Relaxed structures: Ti3MoRu2

In Ti3MoRu2, every Ti atom was replaced by Al or Nb. Each began in the structure of Ti3MoRu2, and the atoms and the lattice relaxed within its symmetry.

Ti3MoRu2 (P4/mmm), relaxed in PBEsol (VASP):
{"group": "P4/mmm", "cell": {"a": 3.061, "c": 9.285}, "sites": [["Mo", "1d", 0.5, 0.5, 0.5], ["Ru", "2h", 0.5, 0.5, 0.1629], ["Ti", "1a", 0, 0, 0], ["Ti", "2g", 0, 0, 0.3282]]}

Ti3MoRu2 (P4/mmm), relaxed in LDA (GPAW):
{"group": "P4/mmm", "cell": {"a": 3.036, "c": 9.207}, "sites": [["Mo", "1d", 0.5, 0.5, 0.5], ["Ru", "2h", 0.5, 0.5, 0.163], ["Ti", "1a", 0, 0, 0], ["Ti", "2g", 0, 0, 0.3287]]}

Ti3MoRu2 (P4/mmm), relaxed in GAM (VASP):
{"group": "P4/mmm", "cell": {"a": 3.095, "c": 9.399}, "sites": [["Mo", "1d", 0.5, 0.5, 0.5], ["Ru", "2h", 0.5, 0.5, 0.1627], ["Ti", "1a", 0, 0, 0], ["Ti", "2g", 0, 0, 0.3273]]}

Ti3MoRu2 (P4/mmm), relaxed in r2SCAN+rVV10 (VASP):
{"group": "P4/mmm", "cell": {"a": 3.079, "c": 9.359}, "sites": [["Mo", "1d", 0.5, 0.5, 0.5], ["Ru", "2h", 0.5, 0.5, 0.1626], ["Ti", "1a", 0, 0, 0], ["Ti", "2g", 0, 0, 0.3275]]}

Al3MoRu2 (P4/mmm), unstable to distortion according to a learned potential, relaxed in PBEsol (VASP):
{"group": "P4/mmm", "cell": {"a": 2.954, "c": 9.467}, "sites": [["Al", "1a", 0, 0, 0], ["Al", "2g", 0, 0, 0.3078], ["Mo", "1d", 0.5, 0.5, 0.5], ["Ru", "2h", 0.5, 0.5, 0.1597]]}

Al3MoRu2 (P4/mmm), unstable to distortion according to a learned potential, relaxed in GAM (VASP):
{"group": "P4/mmm", "cell": {"a": 2.975, "c": 9.482}, "sites": [["Al", "1a", 0, 0, 0], ["Al", "2g", 0, 0, 0.3098], ["Mo", "1d", 0.5, 0.5, 0.5], ["Ru", "2h", 0.5, 0.5, 0.16]]}

Al3MoRu2 (P4/mmm), unstable to distortion according to a learned potential, relaxed in r2SCAN+rVV10 (VASP):
{"group": "P4/mmm", "cell": {"a": 2.954, "c": 9.505}, "sites": [["Al", "1a", 0, 0, 0], ["Al", "2g", 0, 0, 0.3051], ["Mo", "1d", 0.5, 0.5, 0.5], ["Ru", "2h", 0.5, 0.5, 0.159]]}

Nb3MoRu2 (P4/mmm), relaxed in PBEsol (VASP):
{"group": "P4/mmm", "cell": {"a": 3.167, "c": 9.417}, "sites": [["Mo", "1d", 0.5, 0.5, 0.5], ["Nb", "1a", 0, 0, 0], ["Nb", "2g", 0, 0, 0.3362], ["Ru", "2h", 0.5, 0.5, 0.1615]]}

Nb3MoRu2 (P4/mmm), relaxed in LDA (GPAW):
{"group": "P4/mmm", "cell": {"a": 3.144, "c": 9.34}, "sites": [["Mo", "1d", 0.5, 0.5, 0.5], ["Nb", "1a", 0, 0, 0], ["Nb", "2g", 0, 0, 0.3361], ["Ru", "2h", 0.5, 0.5, 0.1616]]}

Nb3MoRu2 (P4/mmm), relaxed in GAM (VASP):
{"group": "P4/mmm", "cell": {"a": 3.196, "c": 9.544}, "sites": [["Mo", "1d", 0.5, 0.5, 0.5], ["Nb", "1a", 0, 0, 0], ["Nb", "2g", 0, 0, 0.3357], ["Ru", "2h", 0.5, 0.5, 0.163]]}

Nb3MoRu2 (P4/mmm), relaxed in r2SCAN+rVV10 (VASP):
{"group": "P4/mmm", "cell": {"a": 3.181, "c": 9.486}, "sites": [["Mo", "1d", 0.5, 0.5, 0.5], ["Nb", "1a", 0, 0, 0], ["Nb", "2g", 0, 0, 0.3367], ["Ru", "2h", 0.5, 0.5, 0.1614]]}

Al3MoRu2 (P4/mmm), held on the lattice of Ti3MoRu2, relaxed in r2SCAN (VASP):
{"group": "P4/mmm", "cell": {"a": 3.086, "c": 9.382}, "sites": [["Al", "1a", 0, 0, 0], ["Al", "2g", 0, 0, 0.3035], ["Mo", "1d", 0.5, 0.5, 0.5], ["Ru", "2h", 0.5, 0.5, 0.1605]]}

Al3MoRu2 (P4/mmm), held on the lattice of Ti3MoRu2, relaxed in PBEsol (VASP):
{"group": "P4/mmm", "cell": {"a": 3.061, "c": 9.285}, "sites": [["Al", "1a", 0, 0, 0], ["Al", "2g", 0, 0, 0.3077], ["Mo", "1d", 0.5, 0.5, 0.5], ["Ru", "2h", 0.5, 0.5, 0.1616]]}

Al3MoRu2 (P4/mmm), held on the lattice of Ti3MoRu2, relaxed in GAM (VASP):
{"group": "P4/mmm", "cell": {"a": 3.095, "c": 9.399}, "sites": [["Al", "1a", 0, 0, 0], ["Al", "2g", 0, 0, 0.3097], ["Mo", "1d", 0.5, 0.5, 0.5], ["Ru", "2h", 0.5, 0.5, 0.1616]]}

Al3MoRu2 (P4/mmm), held on the lattice of Ti3MoRu2, relaxed in r2SCAN+rVV10 (VASP):
{"group": "P4/mmm", "cell": {"a": 3.079, "c": 9.359}, "sites": [["Al", "1a", 0, 0, 0], ["Al", "2g", 0, 0, 0.3038], ["Mo", "1d", 0.5, 0.5, 0.5], ["Ru", "2h", 0.5, 0.5, 0.1605]]}
